HfPtVTe6 (P3m1)

This crystal was built from HfZrVSe6 (P3m1; itself made from HfSe2 by substitution) by replacing Se by Te, then replacing Zr by Pt.

Method
Structure relaxed by PBE+D3(BJ) in the program GPAW.

Computing times, on virtual CPUs of a shared server
Method | k-points | One run
PBE+D3(BJ) (GPAW) | 10×10×2 | 2.7 min on 8 CPUs
One run is the wall time to compute the 9-atom cell from scratch, at fixed geometry with those k-points, plus any analysis of its bands, orbitals and charges, which differs between methods.

A machine-learned potential finds that this structure, once disturbed, distorts and gains at least 7 meV per atom. The density of states is a broadened average over interpolated bands, and can be 20% or more from the value at the Fermi level itself. The spins were started parallel, and another order may lie lower.

Structure
The crystal is trigonal, P3m1 (No. 156), with a = 3.899 Å, c = 17.711 Å. Its sites are V 1a (0, 0, 0.9884); Te 1c (2/3, 1/3, 0.2371), 1b (1/3, 2/3, 0.0745), 1c (2/3, 1/3, 0.5941), 1b (1/3, 2/3, 0.4387), 1c (2/3, 1/3, 0.9001), 1b (1/3, 2/3, 0.7551); Pt 1a (0, 0, 0.6744); Hf 1a (0, 0, 0.3376).

Properties
Method | Formation energy (eV/atom) | Spin moment per atom (μB) | Volume per atom (Å³) | Density of states at E_F (states/eV per atom)
PBE+D3(BJ) | −0.476 | 0.17 | 25.90 | 0.51

It has no band gap in PBE+D3(BJ), and the states at the Fermi level are mainly V d and Te p.